Fe12Ir2AlSn (P2/m)

This crystal was built from Fe6IrGa (R-3m) by replacing Ga by Al, then replacing 50% of the Al by Sn in an ordered pattern.

Method
r2SCAN: meta-GGA DFT (our DFT code), gave the structure
HSE06: hybrid DFT (our DFT code), relaxed for itself
PBEsol: plane-wave DFT (our DFT code), relaxed for itself

Computing times, on virtual CPUs of a shared AMD EPYC server
Method | k-points | One run
r2SCAN (our DFT code) | 8×5×5 | 3.8 min on 2 CPUs
r2SCAN (VASP) | 8×5×5 | not given
PBEsol (our DFT code) | 8×5×5 | 1.9 min on 2 CPUs
r2SCAN (our DFT code, second run) | 8×5×5 | 1.9 min on 2 CPUs
TM (VASP) | 8×5×5 | not given
HSE06 (our DFT code) | 8×5×5 | 2.5 min on 16 CPUs
PBEsol+DMFT (w2dynamics) | 8×6×6 | not given
One run is the wall time to compute the 16-atom cell from scratch, at fixed geometry with those k-points, plus any analysis of its bands, orbitals and charges, which differs between methods. DMFT's k-points and times are for primitive cells, which can have fewer atoms, and one run covers its bands and all the iterations of its loop.

r2SCAN tends to overstate a metal's moments. HSE06 tends to make a metal's bands too wide and its moments too large, so a GGA is often nearer to measurement. The spins were started parallel, and another order may lie lower.

Structure
The crystal is monoclinic (P2/m). Its primitive cell in POSCAR format:
Fe12Ir2AlSn
1.0
2.0806 -3.6037 0
-2.0907 -1.207 -6.8647
6.2583 3.6132 0.0057
Fe Sn Al Ir
12 1 1 2
Direct
0 0.6348 0.87
0.5 0.6322 0.3844
0 0.3652 0.13
0.5 0.3678 0.6156
0 0.2568 0.7497
0.5 0.2582 0.2553
0 0.7432 0.2503
0.5 0.7418 0.7447
0.5 0.8845 0.1291
0 0.8759 0.6246
0.5 0.1155 0.8709
0 0.1241 0.3754
0.5 0.5 0
0 0.5 0.5
0 0 0
0.5 0 0.5

Properties
Property | Method and value
Formation energy (eV/atom) | r2SCAN gives −0.083, HSE06 gives −0.163, PBEsol gives −0.025
Spin moment per atom (μB) | r2SCAN gives 2.17, HSE06 gives 2.33, PBEsol gives 1.82
Volume per atom (Å³) | r2SCAN gives 12.90, HSE06 gives 13.36, PBEsol gives 12.19
Bulk modulus (GPa) | PBEsol gives 201

It has no band gap in r2SCAN, and the states at the Fermi level are mainly Fe d. It has none in HSE06 either. Dynamical mean-field theory (PBEsol+DMFT in w2dynamics; U = 6.6 eV and J = 0.82 eV on Fe d) describes the paramagnet at 600 K. Such results depend on U and J. The paramagnet is a bad metal, in which d electrons of Fe scatter too strongly to form quasiparticles, so it has no mass enhancement. It has unscreened d moments of up to 2.3 μB.

Stability
At 0 K, the machine-learned potential MACE-MPA-0 finds no imaginary vibration in a supercell of 32 atoms.